Relaxed structures: Lu2Si2O7

Films of Lu2Si2O7 with (010) faces were cut to different thicknesses. Each has the bulk's composition, and bare surfaces. Indices refer to the conventional cell of the ordered crystal (P21/c). The in-plane lattice was held at the bulk's, and all atoms relaxed.

Lu2Si2O7 (P21/c), relaxed in r2SCAN+rVV10:
{"group": "P2_1/c", "cell": {"a": 4.689, "b": 10.608, "c": 5.472, "beta": 96.21}, "sites": [["Lu", "4e", 0.3898, 0.6508, 0.0928], ["O", "2a", 0, 0, 0], ["O", "4e", 0.119, 0.7053, 0.7569], ["O", "4e", 0.295, 0.0508, 0.6282], ["O", "4e", 0.3795, 0.1839, 0.0414], ["Si", "4e", 0.1401, 0.1134, 0.8533]]}

The (010) surface of Lu2Si2O7 (P21/c), 5.3 Å film, relaxed in HSE06:
11
Lattice="5.5095 -0.0034 0 -0.5099 4.6838 0 0 0 17.3572" pbc="T T F"
O 1.748 0.375 6.627
O 4.743 3.119 6.623
Lu 3.031 1.973 7.154
Si 0.313 4.005 7.43
O 1.475 3.044 8.169
O 0 0 8.679
O 3.525 1.636 9.188
Si 4.687 0.676 9.927
Lu 1.968 2.707 10.203
O 0.257 1.561 10.734
O 3.252 4.305 10.73

The (010) surface of Lu2Si2O7 (P21/c), 5.3 Å film, relaxed in PBEsol:
11
Lattice="5.4754 0 0 -0.5038 4.6843 0 0 0 17.3572" pbc="T T F"
O 1.743 0.386 6.61
O 4.706 3.11 6.612
Lu 3.021 1.961 7.171
Si 0.312 4.008 7.415
O 1.481 3.043 8.16
O 0 0 8.679
O 3.49 1.641 9.198
Si 4.66 0.676 9.942
Lu 1.95 2.723 10.187
O 0.265 1.574 10.746
O 3.229 4.298 10.747

The (010) surface of Lu2Si2O7 (P21/c), 5.3 Å film, relaxed in r2SCAN:
11
Lattice="5.4886 -0.0029 0 -0.5074 4.6766 0 0 0 17.3572" pbc="T T F"
O 1.745 0.374 6.623
O 4.725 3.108 6.618
Lu 3.02 1.968 7.158
Si 0.312 3.997 7.427
O 1.469 3.035 8.17
O 0 0 8.679
O 3.512 1.638 9.187
Si 4.67 0.676 9.93
Lu 1.961 2.706 10.199
O 0.256 1.566 10.739
O 3.236 4.299 10.734

The (010) surface of Lu2Si2O7 (P21/c), 5.3 Å film, relaxed in r2SCAN+rVV10:
11
Lattice="5.4684 -0.0023 0 -0.5051 4.664 0 0 0 17.3572" pbc="T T F"
O 1.743 0.371 6.618
O 4.708 3.1 6.612
Lu 3.011 1.961 7.158
Si 0.311 3.986 7.426
O 1.463 3.023 8.171
O 0 0 8.679
O 3.5 1.638 9.186
Si 4.652 0.676 9.931
Lu 1.952 2.7 10.199
O 0.256 1.562 10.745
O 3.221 4.291 10.739

The (010) surface of Lu2Si2O7 (P21/c), 10.6 Å film, relaxed in HSE06:
22
Lattice="5.5095 -0.0034 0 -0.5099 4.6838 0 0 0 22.6625" pbc="T T F"
O 1.717 0.344 6.498
O 4.661 3.145 6.738
Lu 2.969 1.917 7.158
Si 0.331 4.019 7.399
O 1.482 3.061 8.134
O 0.181 0.16 8.671
O 3.371 1.377 9.168
Si 4.69 0.663 9.837
Lu 1.899 2.856 10.291
O 0.018 1.763 10.694
O 3.68 4.096 10.75
O 0.925 4.097 11.912
O 2.772 1.761 11.968
Lu 4.654 2.855 12.372
Si 1.935 0.665 12.826
O 0.616 1.379 13.494
O 2.936 0.158 13.992
O 4.237 3.059 14.528
Si 3.086 4.017 15.263
Lu 0.214 1.919 15.505
O 1.906 3.147 15.925
O 4.472 0.343 16.164

The (010) surface of Lu2Si2O7 (P21/c), 10.6 Å film, relaxed in PBEsol:
22
Lattice="5.4754 0 0 -0.5038 4.6843 0 0 0 22.6625" pbc="T T F"
O 1.717 0.351 6.495
O 4.623 3.138 6.741
Lu 2.955 1.908 7.183
Si 0.332 4.02 7.398
O 1.485 3.055 8.142
O 0.187 0.167 8.682
O 3.332 1.384 9.187
Si 4.66 0.668 9.858
Lu 1.886 2.865 10.287
O 0.03 1.771 10.714
O 3.651 4.095 10.775
O 2.768 1.771 11.948
O 0.913 4.095 11.888
Lu 4.624 2.865 12.376
Si 1.922 0.668 12.805
O 0.594 1.384 13.476
O 2.925 0.167 13.98
O 4.222 3.055 14.521
Si 3.07 4.02 15.265
Lu 0.218 1.908 15.48
O 1.885 3.138 15.921
O 4.455 0.351 16.168

The (010) surface of Lu2Si2O7 (P21/c), 10.6 Å film, relaxed in r2SCAN:
22
Lattice="5.4886 -0.0029 0 -0.5074 4.6766 0 0 0 22.6625" pbc="T T F"
O 1.71 0.343 6.495
O 4.637 3.135 6.745
Lu 2.958 1.905 7.169
Si 0.33 4.011 7.401
O 1.478 3.051 8.138
O 0.187 0.164 8.677
O 3.349 1.372 9.178
Si 4.675 0.666 9.845
Lu 1.892 2.86 10.288
O 0.022 1.769 10.699
O 3.669 4.093 10.763
O 0.925 4.094 11.9
O 2.766 1.767 11.964
Lu 4.637 2.859 12.375
Si 1.931 0.667 12.817
O 0.604 1.374 13.484
O 2.931 0.162 13.985
O 4.222 3.05 14.525
Si 3.074 4.01 15.261
Lu 0.213 1.906 15.494
O 1.893 3.137 15.918
O 4.454 0.341 16.168

The (010) surface of Lu2Si2O7 (P21/c), 10.6 Å film, relaxed in r2SCAN+rVV10:
22
Lattice="5.4684 -0.0023 0 -0.5051 4.664 0 0 0 22.6625" pbc="T T F"
O 1.701 0.34 6.49
O 4.612 3.13 6.75
Lu 2.949 1.891 7.174
Si 0.328 4.001 7.404
O 1.474 3.039 8.138
O 0.194 0.167 8.684
O 3.331 1.365 9.185
Si 4.66 0.666 9.852
Lu 1.885 2.859 10.283
O 0.025 1.769 10.704
O 3.658 4.082 10.769
O 0.924 4.083 11.893
O 2.759 1.768 11.959
Lu 4.619 2.857 12.379
Si 1.926 0.667 12.811
O 0.597 1.366 13.478
O 2.928 0.166 13.979
O 4.208 3.038 14.525
Si 3.062 4 15.259
Lu 0.215 1.892 15.488
O 1.878 3.131 15.913
O 4.435 0.339 16.173

The (010) surface of Lu2Si2O7 (P21/c), 15.9 Å film, relaxed in HSE06:
33
Lattice="5.5095 -0.0034 0 -0.5099 4.6838 0 0 0 27.9679" pbc="T T F"
O 1.733 0.313 6.485
O 4.681 3.103 6.718
Lu 2.983 1.887 7.147
Si 0.343 3.987 7.382
O 1.497 3.037 8.125
O 0.173 0.133 8.639
O 3.377 1.353 9.165
Si 4.703 0.635 9.821
Lu 1.921 2.821 10.275
O 0.034 1.738 10.668
O 3.686 4.071 10.736
O 0.903 4.106 11.819
O 2.785 1.745 12.014
Lu 4.685 2.837 12.362
Si 1.872 0.645 12.784
O 0.577 1.382 13.456
O 2.755 -0.002 13.984
O 4.423 3.298 14.511
Si 3.128 4.035 15.184
Lu 0.315 1.844 15.606
O 2.215 2.935 15.954
O 4.097 0.575 16.149
O 1.313 0.61 17.232
O 4.966 2.942 17.3
Lu 3.079 1.859 17.693
Si 0.297 4.046 18.147
O 1.622 3.327 18.803
O 4.827 4.547 19.329
O 3.503 1.643 19.843
Si 4.657 0.694 20.586
Lu 2.017 2.794 20.821
O 0.319 1.578 21.25
O 3.267 4.367 21.483

The (010) surface of Lu2Si2O7 (P21/c), 15.9 Å film, relaxed in PBEsol:
33
Lattice="5.4754 0 0 -0.5038 4.6843 0 0 0 27.9679" pbc="T T F"
O 1.735 0.32 6.493
O 4.645 3.094 6.732
Lu 2.97 1.878 7.184
Si 0.345 3.988 7.39
O 1.5 3.032 8.145
O 0.177 0.141 8.657
O 3.338 1.36 9.195
Si 4.672 0.638 9.852
Lu 1.907 2.829 10.283
O 0.046 1.745 10.698
O 3.656 4.069 10.77
O 0.888 4.104 11.806
O 2.778 1.756 12.008
Lu 4.652 2.847 12.375
Si 1.855 0.649 12.775
O 0.553 1.389 13.454
O 2.738 0 13.984
O 4.418 3.295 14.514
Si 3.117 4.035 15.193
Lu 0.319 1.837 15.593
O 2.194 2.929 15.96
O 4.083 0.581 16.162
O 1.315 0.615 17.198
O 4.925 2.939 17.27
Lu 3.064 1.855 17.685
Si 0.299 4.046 18.116
O 1.634 3.324 18.773
O 4.795 4.543 19.311
O 3.471 1.652 19.823
Si 4.627 0.696 20.577
Lu 2.002 2.806 20.784
O 0.326 1.59 21.236
O 3.237 4.364 21.475

The (010) surface of Lu2Si2O7 (P21/c), 15.9 Å film, relaxed in r2SCAN:
33
Lattice="5.4886 -0.0029 0 -0.5074 4.6766 0 0 0 27.9679" pbc="T T F"
O 1.723 0.313 6.488
O 4.656 3.092 6.73
Lu 2.969 1.876 7.164
Si 0.339 3.981 7.389
O 1.491 3.03 8.135
O 0.173 0.138 8.648
O 3.352 1.349 9.181
Si 4.684 0.638 9.835
Lu 1.912 2.825 10.278
O 0.035 1.746 10.677
O 3.672 4.069 10.753
O 0.899 4.105 11.811
O 2.777 1.752 12.017
Lu 4.665 2.843 12.37
Si 1.864 0.648 12.782
O 0.563 1.38 13.452
O 2.744 -0.001 13.984
O 4.418 3.294 14.516
Si 3.117 4.026 15.186
Lu 0.316 1.831 15.598
O 2.204 2.921 15.95
O 4.082 0.569 16.157
O 1.309 0.605 17.214
O 4.946 2.928 17.291
Lu 3.069 1.849 17.69
Si 0.297 4.036 18.133
O 1.63 3.324 18.787
O 4.808 4.535 19.32
O 3.49 1.644 19.833
Si 4.642 0.693 20.578
Lu 2.012 2.798 20.804
O 0.325 1.582 21.238
O 3.258 4.361 21.48

The (010) surface of Lu2Si2O7 (P21/c), 15.9 Å film, relaxed in r2SCAN+rVV10:
33
Lattice="5.4684 -0.0023 0 -0.5051 4.664 0 0 0 27.9679" pbc="T T F"
O 1.714 0.311 6.487
O 4.632 3.085 6.739
Lu 2.959 1.863 7.175
Si 0.336 3.971 7.396
O 1.485 3.02 8.141
O 0.176 0.143 8.657
O 3.331 1.343 9.193
Si 4.667 0.639 9.846
Lu 1.904 2.823 10.28
O 0.036 1.747 10.686
O 3.66 4.06 10.765
O 0.896 4.097 11.807
O 2.769 1.755 12.021
Lu 4.646 2.843 12.378
Si 1.857 0.648 12.78
O 0.552 1.373 13.448
O 2.734 -0.001 13.984
O 4.412 3.289 14.52
Si 3.106 4.013 15.188
Lu 0.317 1.818 15.59
O 2.195 2.907 15.947
O 4.067 0.565 16.161
O 1.304 0.602 17.203
O 4.927 2.915 17.282
Lu 3.059 1.839 17.688
Si 0.296 4.022 18.122
O 1.632 3.319 18.775
O 4.787 4.518 19.311
O 3.478 1.641 19.827
Si 4.627 0.691 20.572
Lu 2.005 2.798 20.793
O 0.331 1.577 21.228
O 3.25 4.351 21.48
